Relaxed structures: AuAl

Films of AuAl with (0001) faces were cut to different thicknesses. Each has the bulk's composition, and bare surfaces. The in-plane lattice was held at the bulk's, and all atoms relaxed.

AuAl (P63/mcm), relaxed in r2SCAN:
{"group": "P6_3/mcm", "cell": {"a": 7.379, "c": 4.777}, "sites": [["Al", "6g", 0, 0.2479, 0.75], ["Au", "6g", 0, 0.3958, 0.25]]}

AuAl (P63/mcm), relaxed in PBEsol:
{"group": "P6_3/mcm", "cell": {"a": 7.351, "c": 4.766}, "sites": [["Al", "6g", 0, 0.2478, 0.75], ["Au", "6g", 0, 0.3967, 0.25]]}

AuAl (P63/mcm), relaxed in r2SCAN+SOC:
{"group": "P6_3/mcm", "cell": {"a": 7.385, "c": 4.76}, "sites": [["Al", "6g", 0, 0.2514, 0.75], ["Au", "6g", 0, 0.3941, 0.25]]}

The (0001) surface of AuAl (P63/mcm), 4.8 Å film, relaxed in r2SCAN:
12
Lattice="7.3805 0 0 -3.6902 6.3917 0 0 0 15.3832" pbc="T T F"
Au 4.623 0 6.324
Au 1.379 2.388 6.324
Au -2.312 4.004 6.324
Al 2.074 0 6.567
Al -1.037 1.796 6.567
Al 2.653 4.595 6.567
Al 5.306 0 8.816
Al 1.037 1.796 8.816
Al -2.653 4.595 8.816
Au 2.757 0 9.059
Au -1.379 2.388 9.059
Au 2.312 4.004 9.059

The (0001) surface of AuAl (P63/mcm), 4.8 Å film, relaxed in PBEsol:
12
Lattice="7.3513 0 0 -3.6756 6.3664 0 0 0 15.3832" pbc="T T F"
Au 4.557 0 6.393
Au 1.397 2.42 6.393
Au -2.278 3.946 6.393
Al 1.999 0 6.519
Al -0.999 1.731 6.519
Al 2.676 4.635 6.519
Al 5.353 0 8.865
Al 0.999 1.731 8.865
Al -2.676 4.635 8.865
Au 2.795 0 8.99
Au -1.397 2.42 8.99
Au 2.278 3.946 8.99

The (0001) surface of AuAl (P63/mcm), 4.8 Å film, relaxed in r2SCAN+SOC:
12
Lattice="7.3876 0 0 -3.6938 6.3978 0 0 0 15.3832" pbc="T T F"
Au 4.661 0 6.308
Au 1.363 2.362 6.308
Au -2.33 4.036 6.308
Al 2.119 0 6.577
Al -1.06 1.835 6.577
Al 2.634 4.563 6.577
Al 5.269 0 8.806
Al 1.06 1.835 8.806
Al -2.634 4.563 8.806
Au 2.727 0 9.075
Au -1.363 2.362 9.075
Au 2.33 4.036 9.075

The (0001) surface of AuAl (P63/mcm), 7.1 Å film, relaxed in r2SCAN:
18
Lattice="7.3805 0 0 -3.6902 6.3917 0 0 0 17.7664" pbc="T T F"
Al 1.795 0 6.491
Au 4.479 0 6.522
Al -0.897 1.554 6.491
Au 1.451 2.513 6.522
Au -2.24 3.879 6.522
Al 2.793 4.837 6.491
Au 2.942 0 8.883
Al 5.631 0 8.883
Al 0.875 1.515 8.883
Au -1.471 2.548 8.883
Au 2.219 3.844 8.883
Al -2.816 4.877 8.883
Au 4.479 0 11.245
Au 1.451 2.513 11.245
Au -2.24 3.879 11.245
Al 1.795 0 11.275
Al -0.897 1.554 11.275
Al 2.793 4.837 11.275

The (0001) surface of AuAl (P63/mcm), 7.1 Å film, relaxed in PBEsol:
18
Lattice="7.3513 0 0 -3.6756 6.3664 0 0 0 17.7664" pbc="T T F"
Al 1.824 0 6.472
Au 4.47 0 6.525
Al -0.912 1.58 6.472
Au 1.441 2.496 6.525
Au -2.235 3.871 6.525
Al 2.764 4.787 6.472
Au 2.925 0 8.883
Al 5.583 0 8.883
Al 0.884 1.531 8.883
Au -1.463 2.533 8.883
Au 2.213 3.833 8.883
Al -2.791 4.835 8.883
Au 4.47 0 11.241
Au 1.441 2.496 11.241
Au -2.235 3.871 11.241
Al 1.824 0 11.294
Al -0.912 1.58 11.294
Al 2.764 4.787 11.294

The (0001) surface of AuAl (P63/mcm), 7.1 Å film, relaxed in r2SCAN+SOC:
18
Lattice="7.3876 0 0 -3.6938 6.3978 0 0 0 17.7664" pbc="T T F"
Al 1.963 0 6.449
Al -0.981 1.7 6.449
Al 2.712 4.698 6.449
Au 4.576 0 6.515
Au 1.406 2.435 6.515
Au -2.288 3.963 6.515
Au 2.919 0 8.883
Al 5.55 0 8.883
Al 0.919 1.592 8.883
Au -1.46 2.528 8.883
Au 2.234 3.87 8.883
Al -2.775 4.806 8.883
Al 1.963 0 11.318
Au 4.576 0 11.251
Al -0.981 1.7 11.318
Au 1.406 2.435 11.251
Au -2.288 3.963 11.251
Al 2.712 4.698 11.318

The (0001) surface of AuAl (P63/mcm), 9.5 Å film, relaxed in r2SCAN:
24
Lattice="7.3805 0 0 -3.6902 6.3917 0 0 0 20.1495" pbc="T T F"
Al 1.825 0 6.503
Au 4.49 0 6.524
Al -0.912 1.58 6.503
Au 1.445 2.504 6.524
Au -2.245 3.888 6.524
Al 2.778 4.812 6.503
Au 2.926 0 8.906
Al 5.577 0 8.891
Al 0.902 1.562 8.891
Au -1.463 2.534 8.906
Au 2.227 3.858 8.906
Al -2.789 4.83 8.891
Au 4.455 0 11.244
Au 1.463 2.534 11.244
Au -2.227 3.858 11.244
Al 1.803 0 11.259
Al -0.902 1.562 11.259
Al 2.789 4.83 11.259
Au 2.891 0 13.625
Al 5.556 0 13.646
Al 0.912 1.58 13.646
Au -1.445 2.504 13.625
Au 2.245 3.888 13.625
Al -2.778 4.812 13.646

The (0001) surface of AuAl (P63/mcm), 9.5 Å film, relaxed in PBEsol:
24
Lattice="7.3513 0 0 -3.6756 6.3664 0 0 0 20.1495" pbc="T T F"
Al 1.83 0 6.497
Au 4.467 0 6.535
Al -0.915 1.585 6.497
Au 1.442 2.498 6.535
Au -2.234 3.869 6.535
Al 2.761 4.782 6.497
Au 2.913 0 8.907
Al 5.542 0 8.889
Al 0.905 1.567 8.889
Au -1.457 2.523 8.907
Au 2.219 3.844 8.907
Al -2.771 4.799 8.889
Au 4.438 0 11.242
Au 1.457 2.523 11.242
Au -2.219 3.844 11.242
Al 1.81 0 11.26
Al -0.905 1.567 11.26
Al 2.771 4.799 11.26
Au 2.884 0 13.615
Au -1.442 2.498 13.615
Au 2.234 3.869 13.615
Al 5.522 0 13.653
Al 0.915 1.585 13.653
Al -2.761 4.782 13.653

The (0001) surface of AuAl (P63/mcm), 9.5 Å film, relaxed in r2SCAN+SOC:
24
Lattice="7.3876 0 0 -3.6938 6.3978 0 0 0 20.1495" pbc="T T F"
Al 1.899 0 6.489
Au 4.539 0 6.54
Al -0.95 1.645 6.489
Au 1.424 2.467 6.54
Au -2.27 3.931 6.54
Al 2.744 4.753 6.489
Au 2.912 0 8.904
Al 5.542 0 8.897
Al 0.923 1.598 8.897
Au -1.456 2.522 8.904
Au 2.238 3.876 8.904
Al -2.771 4.8 8.897
Au 4.475 0 11.245
Au 1.456 2.522 11.245
Au -2.238 3.876 11.245
Al 1.845 0 11.253
Al -0.923 1.598 11.253
Al 2.771 4.8 11.253
Au 2.848 0 13.609
Au -1.424 2.467 13.609
Au 2.27 3.931 13.609
Al 5.489 0 13.661
Al 0.95 1.645 13.661
Al -2.744 4.753 13.661
